Relaxed structures: SnGeSb4Te8

In a sheet of SnGeSb4Te8, every Te atom was replaced by S or Se. Each began in the structure of SnGeSb4Te8, and the atoms and the in-plane lattice relaxed within its symmetry.

A sheet of SnGeSb4S8, unstable to distortion according to a learned potential, relaxed in PBEsol (GPAW):
14
Lattice="6.7412 0 0 0 3.8659 0 0 0 22.5737" pbc="T T F"
S 0.07 0 6.451
S 3.343 1.933 6.46
Sb 2.252 0 7.846
Sb 5.667 1.933 7.884
S 4.594 0 9.651
S 1.044 1.933 9.698
Ge 0 0 11.287
Sn 3.371 1.933 11.287
S 2.147 0 12.923
S 5.697 1.933 12.875
Sb 4.49 0 14.727
Sb 1.074 1.933 14.69
S 6.671 0 16.122
S 3.398 1.933 16.114
